Relaxed structures: Sc2Ni9Ga

Biaxial strain was applied to Sc2Ni9Ga in the (001) plane. Positive strain is tensile. The atoms and the rest of the lattice relaxed, so that the only stress is the imposed one.

Sc2Ni9Ga (P4/mmm), spin-polarized, relaxed in LDA (our DFT code) (doubtful):
{"group": "P4/mmm", "cell": {"a": 3.59, "c": 10.577}, "sites": [["Ga", "1a", 0, 0, 0], ["Ni", "1c", 0.5, 0.5, 0], ["Ni", "2e", 0, 0.5, 0.5], ["Ni", "2h", 0.5, 0.5, 0.3282], ["Ni", "4i", 0, 0.5, 0.1558], ["Sc", "2g", 0, 0, 0.3289]]}

Sc2Ni9Ga (P4/mmm), spin-polarized, relaxed in HSEsol (our DFT code) (doubtful):
{"group": "P4/mmm", "cell": {"a": 3.61, "c": 10.797}, "sites": [["Ga", "1a", 0, 0, 0], ["Ni", "1c", 0.5, 0.5, 0], ["Ni", "2e", 0, 0.5, 0.5], ["Ni", "2h", 0.5, 0.5, 0.3252], ["Ni", "4i", 0, 0.5, 0.1545], ["Sc", "2g", 0, 0, 0.3249]]}

Sc2Ni9Ga (P4/mmm), spin-polarized, relaxed in HSE06 (our DFT code) (doubtful):
{"group": "P4/mmm", "cell": {"a": 3.673, "c": 10.818}, "sites": [["Ga", "1a", 0, 0, 0], ["Ni", "1c", 0.5, 0.5, 0], ["Ni", "2e", 0, 0.5, 0.5], ["Ni", "2h", 0.5, 0.5, 0.3275], ["Ni", "4i", 0, 0.5, 0.1568], ["Sc", "2g", 0, 0, 0.3287]]}

Sc2Ni9Ga (P4/mmm), -2.4% biaxial strain in the (001) plane, spin-polarized, relaxed in PBEsol (VASP):
{"group": "P4/mmm", "cell": {"a": 3.547, "c": 11.038}, "sites": [["Ga", "1a", 0, 0, 0], ["Ni", "1c", 0.5, 0.5, 0], ["Ni", "2e", 0, 0.5, 0.5], ["Ni", "2h", 0.5, 0.5, 0.3283], ["Ni", "4i", 0, 0.5, 0.1566], ["Sc", "2g", 0, 0, 0.3295]]}

Sc2Ni9Ga (P4/mmm), -2.4% biaxial strain in the (001) plane, spin-polarized, relaxed in LDA (our DFT code) (doubtful):
{"group": "P4/mmm", "cell": {"a": 3.504, "c": 10.908}, "sites": [["Ga", "1a", 0, 0, 0], ["Ni", "1c", 0.5, 0.5, 0], ["Ni", "2e", 0, 0.5, 0.5], ["Ni", "2h", 0.5, 0.5, 0.3287], ["Ni", "4i", 0, 0.5, 0.1571], ["Sc", "2g", 0, 0, 0.3296]]}

Sc2Ni9Ga (P4/mmm), -2.4% biaxial strain in the (001) plane, spin-polarized, relaxed in r2SCAN (our DFT code) (doubtful):
{"group": "P4/mmm", "cell": {"a": 3.563, "c": 11.071}, "sites": [["Ga", "1a", 0, 0, 0], ["Ni", "1c", 0.5, 0.5, 0], ["Ni", "2e", 0, 0.5, 0.5], ["Ni", "2h", 0.5, 0.5, 0.3273], ["Ni", "4i", 0, 0.5, 0.1562], ["Sc", "2g", 0, 0, 0.3293]]}

Sc2Ni9Ga (P4/mmm), -2.4% biaxial strain in the (001) plane, spin-polarized, relaxed in HSEsol (our DFT code) (doubtful):
{"group": "P4/mmm", "cell": {"a": 3.524, "c": 11.069}, "sites": [["Ga", "1a", 0, 0, 0], ["Ni", "1c", 0.5, 0.5, 0], ["Ni", "2e", 0, 0.5, 0.5], ["Ni", "2h", 0.5, 0.5, 0.3289], ["Ni", "4i", 0, 0.5, 0.1586], ["Sc", "2g", 0, 0, 0.3315]]}

Sc2Ni9Ga (P4/mmm), -2.4% biaxial strain in the (001) plane, spin-polarized, relaxed in HSE06 (our DFT code) (doubtful):
{"group": "P4/mmm", "cell": {"a": 3.585, "c": 11.15}, "sites": [["Ga", "1a", 0, 0, 0], ["Ni", "1c", 0.5, 0.5, 0], ["Ni", "2e", 0, 0.5, 0.5], ["Ni", "2h", 0.5, 0.5, 0.3291], ["Ni", "4i", 0, 0.5, 0.1586], ["Sc", "2g", 0, 0, 0.3314]]}

Sc2Ni9Ga (P4/mmm), -1.2% biaxial strain in the (001) plane, spin-polarized, relaxed in PBEsol (VASP):
{"group": "P4/mmm", "cell": {"a": 3.591, "c": 10.874}, "sites": [["Ga", "1a", 0, 0, 0], ["Ni", "1c", 0.5, 0.5, 0], ["Ni", "2e", 0, 0.5, 0.5], ["Ni", "2h", 0.5, 0.5, 0.328], ["Ni", "4i", 0, 0.5, 0.156], ["Sc", "2g", 0, 0, 0.3292]]}

Sc2Ni9Ga (P4/mmm), -1.2% biaxial strain in the (001) plane, spin-polarized, relaxed in LDA (our DFT code) (doubtful):
{"group": "P4/mmm", "cell": {"a": 3.547, "c": 10.741}, "sites": [["Ga", "1a", 0, 0, 0], ["Ni", "1c", 0.5, 0.5, 0], ["Ni", "2e", 0, 0.5, 0.5], ["Ni", "2h", 0.5, 0.5, 0.3284], ["Ni", "4i", 0, 0.5, 0.1564], ["Sc", "2g", 0, 0, 0.3293]]}

Sc2Ni9Ga (P4/mmm), -1.2% biaxial strain in the (001) plane, spin-polarized, relaxed in r2SCAN (our DFT code) (doubtful):
{"group": "P4/mmm", "cell": {"a": 3.607, "c": 10.916}, "sites": [["Ga", "1a", 0, 0, 0], ["Ni", "1c", 0.5, 0.5, 0], ["Ni", "2e", 0, 0.5, 0.5], ["Ni", "2h", 0.5, 0.5, 0.3273], ["Ni", "4i", 0, 0.5, 0.1557], ["Sc", "2g", 0, 0, 0.329]]}

Sc2Ni9Ga (P4/mmm), -1.2% biaxial strain in the (001) plane, spin-polarized, relaxed in HSEsol (our DFT code) (doubtful):
{"group": "P4/mmm", "cell": {"a": 3.567, "c": 10.912}, "sites": [["Ga", "1a", 0, 0, 0], ["Ni", "1c", 0.5, 0.5, 0], ["Ni", "2e", 0, 0.5, 0.5], ["Ni", "2h", 0.5, 0.5, 0.3283], ["Ni", "4i", 0, 0.5, 0.158], ["Sc", "2g", 0, 0, 0.3306]]}

Sc2Ni9Ga (P4/mmm), -1.2% biaxial strain in the (001) plane, spin-polarized, relaxed in HSE06 (our DFT code) (doubtful):
{"group": "P4/mmm", "cell": {"a": 3.629, "c": 10.972}, "sites": [["Ga", "1a", 0, 0, 0], ["Ni", "1c", 0.5, 0.5, 0], ["Ni", "2e", 0, 0.5, 0.5], ["Ni", "2h", 0.5, 0.5, 0.328], ["Ni", "4i", 0, 0.5, 0.1576], ["Sc", "2g", 0, 0, 0.33]]}

Sc2Ni9Ga (P4/mmm), +1.2% biaxial strain in the (001) plane, spin-polarized, relaxed in PBEsol (VASP):
{"group": "P4/mmm", "cell": {"a": 3.678, "c": 10.548}, "sites": [["Ga", "1a", 0, 0, 0], ["Ni", "1c", 0.5, 0.5, 0], ["Ni", "2e", 0, 0.5, 0.5], ["Ni", "2h", 0.5, 0.5, 0.3277], ["Ni", "4i", 0, 0.5, 0.1546], ["Sc", "2g", 0, 0, 0.3284]]}

Sc2Ni9Ga (P4/mmm), +1.2% biaxial strain in the (001) plane, spin-polarized, relaxed in LDA (our DFT code) (doubtful):
{"group": "P4/mmm", "cell": {"a": 3.633, "c": 10.406}, "sites": [["Ga", "1a", 0, 0, 0], ["Ni", "1c", 0.5, 0.5, 0], ["Ni", "2e", 0, 0.5, 0.5], ["Ni", "2h", 0.5, 0.5, 0.328], ["Ni", "4i", 0, 0.5, 0.155], ["Sc", "2g", 0, 0, 0.3285]]}

Sc2Ni9Ga (P4/mmm), +1.2% biaxial strain in the (001) plane, spin-polarized, relaxed in r2SCAN (our DFT code) (doubtful):
{"group": "P4/mmm", "cell": {"a": 3.695, "c": 10.601}, "sites": [["Ga", "1a", 0, 0, 0], ["Ni", "1c", 0.5, 0.5, 0], ["Ni", "2e", 0, 0.5, 0.5], ["Ni", "2h", 0.5, 0.5, 0.327], ["Ni", "4i", 0, 0.5, 0.1543], ["Sc", "2g", 0, 0, 0.3282]]}

Sc2Ni9Ga (P4/mmm), +1.2% biaxial strain in the (001) plane, spin-polarized, relaxed in HSEsol (our DFT code) (doubtful):
{"group": "P4/mmm", "cell": {"a": 3.654, "c": 10.63}, "sites": [["Ga", "1a", 0, 0, 0], ["Ni", "1c", 0.5, 0.5, 0], ["Ni", "2e", 0, 0.5, 0.5], ["Ni", "2h", 0.5, 0.5, 0.3255], ["Ni", "4i", 0, 0.5, 0.1542], ["Sc", "2g", 0, 0, 0.3255]]}

Sc2Ni9Ga (P4/mmm), +2.4% biaxial strain in the (001) plane, spin-polarized, relaxed in PBEsol (VASP) (doubtful: the run may have ended in a false, metastable or unconverged electronic or spin state):
{"group": "P4/mmm", "cell": {"a": 3.721, "c": 10.36}, "sites": [["Ga", "1a", 0, 0, 0], ["Ni", "1c", 0.5, 0.5, 0], ["Ni", "2e", 0, 0.5, 0.5], ["Ni", "2h", 0.5, 0.5, 0.3275], ["Ni", "4i", 0, 0.5, 0.1537], ["Sc", "2g", 0, 0, 0.3278]]}

Sc2Ni9Ga (P4/mmm), +2.4% biaxial strain in the (001) plane, spin-polarized, relaxed in LDA (our DFT code):
{"group": "P4/mmm", "cell": {"a": 3.676, "c": 10.234}, "sites": [["Ga", "1a", 0, 0, 0], ["Ni", "1c", 0.5, 0.5, 0], ["Ni", "2e", 0, 0.5, 0.5], ["Ni", "2h", 0.5, 0.5, 0.3278], ["Ni", "4i", 0, 0.5, 0.1542], ["Sc", "2g", 0, 0, 0.328]]}

Sc2Ni9Ga (P4/mmm), +2.4% biaxial strain in the (001) plane, spin-polarized, relaxed in r2SCAN (our DFT code) (doubtful):
{"group": "P4/mmm", "cell": {"a": 3.739, "c": 10.443}, "sites": [["Ga", "1a", 0, 0, 0], ["Ni", "1c", 0.5, 0.5, 0], ["Ni", "2e", 0, 0.5, 0.5], ["Ni", "2h", 0.5, 0.5, 0.3269], ["Ni", "4i", 0, 0.5, 0.1535], ["Sc", "2g", 0, 0, 0.3279]]}

Sc2Ni9Ga (P4/mmm), +2.4% biaxial strain in the (001) plane, spin-polarized, relaxed in HSEsol (our DFT code) (doubtful):
{"group": "P4/mmm", "cell": {"a": 3.697, "c": 10.469}, "sites": [["Ga", "1a", 0, 0, 0], ["Ni", "1c", 0.5, 0.5, 0], ["Ni", "2e", 0, 0.5, 0.5], ["Ni", "2h", 0.5, 0.5, 0.3257], ["Ni", "4i", 0, 0.5, 0.1539], ["Sc", "2g", 0, 0, 0.326]]}

Sc2Ni9Ga (P4/mmm), +2.4% biaxial strain in the (001) plane, spin-polarized, relaxed in HSE06 (our DFT code) (doubtful):
{"group": "P4/mmm", "cell": {"a": 3.761, "c": 10.554}, "sites": [["Ga", "1a", 0, 0, 0], ["Ni", "1c", 0.5, 0.5, 0], ["Ni", "2e", 0, 0.5, 0.5], ["Ni", "2h", 0.5, 0.5, 0.3238], ["Ni", "4i", 0, 0.5, 0.1527], ["Sc", "2g", 0, 0, 0.3246]]}

Sc2Ni9Ga (P4/mmm), +2.4% biaxial strain in the (001) plane, other dimensions held, spin-polarized, relaxed in PBEsol (VASP) (doubtful: the run may have ended in a false, metastable or unconverged electronic or spin state):
{"group": "P4/mmm", "cell": {"a": 3.721, "c": 10.714}, "sites": [["Ga", "1a", 0, 0, 0], ["Ni", "1c", 0.5, 0.5, 0], ["Ni", "2e", 0, 0.5, 0.5], ["Ni", "2h", 0.5, 0.5, 0.3274], ["Ni", "4i", 0, 0.5, 0.1537], ["Sc", "2g", 0, 0, 0.328]]}

Sc2Ni9Ga (P4/mmm), +2.4% biaxial strain in the (001) plane, other dimensions held, spin-polarized, relaxed in LDA (our DFT code) (doubtful):
{"group": "P4/mmm", "cell": {"a": 3.676, "c": 10.577}, "sites": [["Ga", "1a", 0, 0, 0], ["Ni", "1c", 0.5, 0.5, 0], ["Ni", "2e", 0, 0.5, 0.5], ["Ni", "2h", 0.5, 0.5, 0.3276], ["Ni", "4i", 0, 0.5, 0.1542], ["Sc", "2g", 0, 0, 0.3283]]}

Sc2Ni9Ga (P4/mmm), +2.4% biaxial strain in the (001) plane, other dimensions held, spin-polarized, relaxed in r2SCAN (our DFT code) (doubtful):
{"group": "P4/mmm", "cell": {"a": 3.739, "c": 10.756}, "sites": [["Ga", "1a", 0, 0, 0], ["Ni", "1c", 0.5, 0.5, 0], ["Ni", "2e", 0, 0.5, 0.5], ["Ni", "2h", 0.5, 0.5, 0.3266], ["Ni", "4i", 0, 0.5, 0.1536], ["Sc", "2g", 0, 0, 0.328]]}

Sc2Ni9Ga (P4/mmm), +2.4% biaxial strain in the (001) plane, other dimensions held, spin-polarized, relaxed in HSEsol (our DFT code) (doubtful):
{"group": "P4/mmm", "cell": {"a": 3.697, "c": 10.797}, "sites": [["Ga", "1a", 0, 0, 0], ["Ni", "1c", 0.5, 0.5, 0], ["Ni", "2e", 0, 0.5, 0.5], ["Ni", "2h", 0.5, 0.5, 0.3271], ["Ni", "4i", 0, 0.5, 0.156], ["Sc", "2g", 0, 0, 0.3283]]}
